Trigonal MnSnTi2O6 from first principles

This crystal was derived from MnFeTi2O6 (R3; itself made from BiFeO3 by substitution) by replacing Fe by Co, then replacing Co by Sn.

VASP relaxed the cell in PBEsol, with PBE PAW potentials (O, Ti_sv, Mn_pv, Sn_d), a 520 eV cutoff, Gaussian smearing of 0.1 eV. That geometry also served for SCAN (VASP). A copy was also relaxed with the machine-learned potential PET-OMat-S.

Computing times, on virtual CPUs of a shared server
Method | k-points | One run
PBEsol (VASP) | 8×8×8 | 2.1 min on 8 CPUs
SCAN (VASP) | 8×8×8 | 8.2 min on 16 CPUs
PET-OMat-S | n/a | under 1 s on 1 CPU
One run is the wall time to compute the 10-atom cell from scratch, at fixed geometry with those k-points, plus any analysis of its bands, orbitals and charges, which differs between methods.

The formation energy's elemental references include antiferromagnetic fcc Mn. The spins were started parallel, and another order may lie lower.

Property | Method and value
Band gap (eV) | PBEsol gives 1.19, SCAN gives 1.52
Formation energy (eV/atom) | PBEsol gives −2.358
Spin moment per atom (μB) | PBEsol gives 0.50, SCAN gives 0.50
Volume per atom (Å³) | PBEsol gives 11.32, PET-OMat-S gives 11.94
Bulk modulus (GPa) | PET-OMat-S gives 116

In PBEsol the valence edge is mainly O p, Mn d and Sn s; the conduction edge is mainly Ti d.

At 0 K, PET-OMat-S finds no imaginary vibration in a supercell of 80 atoms.

The crystal is trigonal (R3). Its primitive cell in extended XYZ format, in Å:
10
Lattice="2.6746 1.5442 4.5671 -2.6746 1.5442 4.5671 0 -3.0884 4.5671" pbc="T T T"
O -1.667 0.263 6.083
O 1.061 1.312 6.083
O 0.606 -1.575 6.083
O -0.297 1.495 8.368
O 1.443 -0.49 8.368
O -1.146 -1.005 8.368
Ti 0 0 6.935
Ti 0 0 0.139
Mn 0 0 9.984
Sn 0 0 3.352